Computed properties of Hg2Zn2SeTe3 (R3m)

Hg2Zn2SeTe3 was modelled from Cd2Zn2SeTe3 (R3m; itself made from CdTe by substitution) by replacing Cd by Hg.

How was it computed?
Structure relaxed by PBE in a DFT program. Relaxed separately: the machine-learned potential PET-OMAD-S.

Computing times, on virtual CPUs of a shared Intel Xeon (Granite Rapids) server
Method | k-points | One run
PBE | 7×7×7 | 2.8 min on 2 CPUs
r2SCAN | 7×7×7 | 8.5 min on 1 CPU
PET-OMAD-S | n/a | under 1 s on 1 CPU
One run is the wall time to compute the 8-atom cell from scratch, at fixed geometry with those k-points, plus any analysis of its bands, orbitals and charges, which differs between methods.

What does the calculation predict?
Method | Formation energy (eV/atom) | Volume per atom (Å³) | Bulk modulus (GPa)
PBE | −0.312 | 31.57 | n/a
PET-OMAD-S | −0.272 | 29.83 | 46

It has no band gap in PBE.

What is known of its stability?
At 0 K, PET-OMAD-S finds a vibration that is very soft or unstable.

Where are the atoms?
The crystal is trigonal, R3m (No. 160, hexagonal axes), with a = 4.466 Å, c = 43.877 Å. Its sites are Zn 3a (0, 0, 0.9982), 3a (0, 0, 0.2511); Se 3a (0, 0, 0.8126); Hg 3a (0, 0, 0.7516), 3a (0, 0, 0.4999); Te 3a (0, 0, 0.0590), 3a (0, 0, 0.5653), 3a (0, 0, 0.3123). Zn has 4 Te at 2.67 to 2.71 Å.